Relaxed structures: CaYS2

Films of CaYS2 with (11-20) faces were cut to different thicknesses. Each has the bulk's composition, and bare surfaces. Indices refer to the conventional cell of the ordered crystal (P63/mmc). The in-plane lattice was held at the bulk's, and all atoms relaxed.

CaYS2 (P63/mmc), relaxed in r2SCAN+D3(BJ)-ATM:
{"group": "P6_3/mmc", "cell": {"a": 3.889, "c": 13.312}, "sites": [["Ca", "2c", "1/3", "2/3", 0.25], ["S", "4f", "1/3", "2/3", 0.62], ["Y", "2a", 0, 0, 0]]}

The (11-20) surface of CaYS2 (P63/mmc), 3.9 Å film, relaxed in r2SCAN:
16
Lattice="13.3687 0 0 0 6.7659 0 0 0 14.9304" pbc="T T F"
S 1.531 1.248 6.475
S 5.153 1.248 6.475
S 8.216 5.518 6.475
S 11.837 5.518 6.475
Y 0 3.383 6.751
Y 6.684 3.383 6.751
Ca 10.027 0.757 6.866
Ca 3.342 6.008 6.866
Ca 3.342 2.626 8.065
Ca 10.027 4.14 8.065
Y 0 0 8.179
Y 6.684 0 8.179
S 8.216 2.135 8.456
S 11.837 2.135 8.456
S 1.531 4.631 8.456
S 5.153 4.631 8.456

The (11-20) surface of CaYS2 (P63/mmc), 3.9 Å film, relaxed in PBEsol:
16
Lattice="13.1993 0 0 0 6.6849 0 0 0 14.9304" pbc="T T F"
S 1.54 1.25 6.454
S 5.059 1.25 6.454
S 8.14 5.435 6.454
S 11.659 5.435 6.454
Ca 9.899 0.757 6.84
Y 0 3.342 6.82
Y 6.6 3.342 6.82
Ca 3.3 5.928 6.84
Y 0 0 8.111
Y 6.6 0 8.111
Ca 3.3 2.586 8.091
Ca 9.899 4.099 8.091
S 8.14 2.092 8.477
S 11.659 2.092 8.477
S 1.54 4.593 8.477
S 5.059 4.593 8.477

The (11-20) surface of CaYS2 (P63/mmc), 5.8 Å film, relaxed in r2SCAN:
24
Lattice="13.3687 0 0 0 6.7659 0 0 0 16.8608" pbc="T T F"
S 1.522 1.229 6.466
S 5.162 1.229 6.466
S 8.207 5.537 6.466
S 11.846 5.537 6.466
Ca 10.027 0.783 6.558
Ca 3.342 5.983 6.558
Y 0 3.383 6.68
Y 6.684 3.383 6.68
Y 0 0 8.43
Y 6.684 0 8.43
S 8.326 2.176 8.43
S 11.727 2.176 8.43
Ca 3.342 2.318 8.43
Ca 10.027 4.448 8.43
S 1.642 4.589 8.43
S 5.042 4.589 8.43
Y 0 3.383 10.181
Y 6.684 3.383 10.181
Ca 10.027 0.783 10.303
Ca 3.342 5.983 10.303
S 1.522 1.229 10.395
S 5.162 1.229 10.395
S 8.207 5.537 10.395
S 11.846 5.537 10.395

The (11-20) surface of CaYS2 (P63/mmc), 5.8 Å film, relaxed in PBEsol:
24
Lattice="13.1993 0 0 0 6.6849 0 0 0 16.8608" pbc="T T F"
S 1.505 1.216 6.462
S 5.094 1.216 6.462
S 8.105 5.469 6.462
S 11.694 5.469 6.462
Ca 9.899 0.77 6.591
Ca 3.3 5.915 6.591
Y 0 3.342 6.73
Y 6.6 3.342 6.73
Y 0 0 8.43
Y 6.6 0 8.43
S 8.242 2.15 8.43
S 11.557 2.15 8.43
Ca 3.3 2.276 8.43
Ca 9.899 4.409 8.43
S 1.643 4.534 8.43
S 4.957 4.534 8.43
Y 0 3.342 10.131
Y 6.6 3.342 10.131
Ca 9.899 0.77 10.269
Ca 3.3 5.915 10.269
S 1.505 1.216 10.398
S 5.094 1.216 10.398
S 8.105 5.469 10.398
S 11.694 5.469 10.398

The (11-20) surface of CaYS2 (P63/mmc), 7.7 Å film, relaxed in r2SCAN:
32
Lattice="13.3687 0 0 0 6.7659 0 0 0 18.7912" pbc="T T F"
S 1.513 1.232 6.421
S 5.172 1.232 6.421
S 8.197 5.534 6.421
S 11.856 5.534 6.421
Ca 10.027 0.763 6.599
Ca 3.342 6.002 6.599
Y 0 3.383 6.747
Y 6.684 3.383 6.747
Ca 3.342 2.333 8.303
Ca 10.027 4.432 8.303
Y 0 0 8.385
Y 6.684 0 8.385
S 8.32 2.187 8.425
S 11.733 2.187 8.425
S 1.636 4.579 8.425
S 5.049 4.579 8.425
S 1.636 1.196 10.366
S 5.049 1.196 10.366
Y 0 3.383 10.407
Y 6.684 3.383 10.407
S 8.32 5.57 10.366
S 11.733 5.57 10.366
Ca 10.027 1.049 10.488
Ca 3.342 5.716 10.488
Y 0 0 12.044
Y 6.684 0 12.044
Ca 3.342 2.62 12.192
Ca 10.027 4.146 12.192
S 8.197 2.151 12.37
S 11.856 2.151 12.37
S 1.513 4.615 12.37
S 5.172 4.615 12.37

The (11-20) surface of CaYS2 (P63/mmc), 7.7 Å film, relaxed in PBEsol:
32
Lattice="13.1993 0 0 0 6.6849 0 0 0 18.7912" pbc="T T F"
S 1.496 1.221 6.434
S 5.103 1.221 6.434
S 8.096 5.464 6.434
S 11.703 5.464 6.434
Ca 9.899 0.753 6.656
Ca 3.3 5.932 6.656
Y 0 3.342 6.807
Y 6.6 3.342 6.807
Ca 3.3 2.296 8.325
Ca 9.899 4.389 8.325
Y 0 0 8.402
Y 6.6 0 8.402
S 8.23 2.16 8.446
S 11.569 2.16 8.446
S 1.63 4.524 8.446
S 4.969 4.524 8.446
S 1.63 1.182 10.346
S 4.969 1.182 10.346
S 8.23 5.503 10.346
S 11.569 5.503 10.346
Y 0 3.342 10.39
Y 6.6 3.342 10.39
Ca 9.899 1.047 10.466
Ca 3.3 5.638 10.466
Y 0 0 11.984
Y 6.6 0 11.984
Ca 3.3 2.589 12.135
Ca 9.899 4.096 12.135
S 8.096 2.122 12.357
S 11.703 2.122 12.357
S 1.496 4.563 12.357
S 5.103 4.563 12.357

The (11-20) surface of CaYS2 (P63/mmc), 9.7 Å film, relaxed in r2SCAN:
40
Lattice="13.3687 0 0 0 6.7659 0 0 0 20.7216" pbc="T T F"
S 1.52 1.215 6.457
S 5.164 1.215 6.457
S 8.205 5.55 6.457
S 11.848 5.55 6.457
Ca 10.027 0.802 6.555
Ca 3.342 5.964 6.555
Y 0 3.383 6.72
Y 6.684 3.383 6.72
Ca 3.342 2.309 8.331
Ca 10.027 4.457 8.331
Y 0 0 8.392
Y 6.684 0 8.392
S 8.319 2.193 8.397
S 11.734 2.193 8.397
S 1.634 4.573 8.397
S 5.05 4.573 8.397
Ca 10.027 1.076 10.361
S 1.6 1.153 10.361
S 5.084 1.153 10.361
Y 0 3.383 10.361
Y 6.684 3.383 10.361
S 8.284 5.613 10.361
S 11.769 5.613 10.361
Ca 3.342 5.69 10.361
Y 0 0 12.329
Y 6.684 0 12.329
S 8.319 2.193 12.324
S 11.734 2.193 12.324
S 1.634 4.573 12.324
S 5.05 4.573 12.324
Ca 3.342 2.309 12.39
Ca 10.027 4.457 12.39
Y 0 3.383 14.002
Y 6.684 3.383 14.002
Ca 10.027 0.802 14.166
Ca 3.342 5.964 14.166
S 1.52 1.215 14.264
S 5.164 1.215 14.264
S 8.205 5.55 14.264
S 11.848 5.55 14.264

The (11-20) surface of CaYS2 (P63/mmc), 9.7 Å film, relaxed in PBEsol:
40
Lattice="13.1993 0 0 0 6.6849 0 0 0 20.7216" pbc="T T F"
S 1.503 1.209 6.477
S 5.096 1.209 6.477
S 8.103 5.476 6.477
S 11.696 5.476 6.477
Ca 9.899 0.78 6.636
Ca 3.3 5.905 6.636
Y 0 3.342 6.799
Y 6.6 3.342 6.799
Y 0 0 8.423
Y 6.6 0 8.423
S 8.229 2.166 8.428
S 11.57 2.166 8.428
Ca 3.3 2.273 8.38
Ca 9.899 4.412 8.38
S 1.63 4.519 8.428
S 4.97 4.519 8.428
S 1.585 1.139 10.361
S 5.015 1.139 10.361
Ca 9.899 1.055 10.361
Y 0 3.342 10.361
Y 6.6 3.342 10.361
S 8.184 5.546 10.361
S 11.615 5.546 10.361
Ca 3.3 5.63 10.361
Y 0 0 12.299
Y 6.6 0 12.299
S 8.229 2.166 12.293
S 11.57 2.166 12.293
Ca 3.3 2.273 12.342
Ca 9.899 4.412 12.342
S 1.63 4.519 12.293
S 4.97 4.519 12.293
Y 0 3.342 13.923
Y 6.6 3.342 13.923
Ca 9.899 0.78 14.085
Ca 3.3 5.905 14.085
S 1.503 1.209 14.245
S 5.096 1.209 14.245
S 8.103 5.476 14.245
S 11.696 5.476 14.245

The (11-20) surface of CaYS2 (P63/mmc), 9.7 Å film, relaxed in r2SCAN+D3(BJ)-ATM:
40
Lattice="13.3153 0 0 0 6.7357 0 0 0 20.7216" pbc="T T F"
S 1.517 1.204 6.465
S 5.141 1.204 6.465
S 8.175 5.532 6.465
S 11.798 5.532 6.465
Ca 9.986 0.815 6.561
Ca 3.329 5.921 6.561
Y 0 3.368 6.72
Y 6.658 3.368 6.72
Ca 3.329 2.292 8.34
Ca 9.986 4.443 8.34
Y 0 0 8.4
Y 6.658 0 8.4
S 8.286 2.189 8.406
S 11.687 2.189 8.406
S 1.628 4.547 8.406
S 5.029 4.547 8.406
S 1.598 1.146 10.361
S 5.06 1.146 10.361
Ca 9.986 1.077 10.361
Y 0 3.368 10.361
Y 6.658 3.368 10.361
S 8.255 5.59 10.361
S 11.718 5.59 10.361
Ca 3.329 5.659 10.361
Y 0 0 12.322
Y 6.658 0 12.322
S 8.286 2.189 12.315
S 11.687 2.189 12.315
S 1.628 4.547 12.315
S 5.029 4.547 12.315
Ca 3.329 2.292 12.382
Ca 9.986 4.443 12.382
Y 0 3.368 14.002
Y 6.658 3.368 14.002
Ca 9.986 0.815 14.161
Ca 3.329 5.921 14.161
S 1.517 1.204 14.256
S 5.141 1.204 14.256
S 8.175 5.532 14.256
S 11.798 5.532 14.256
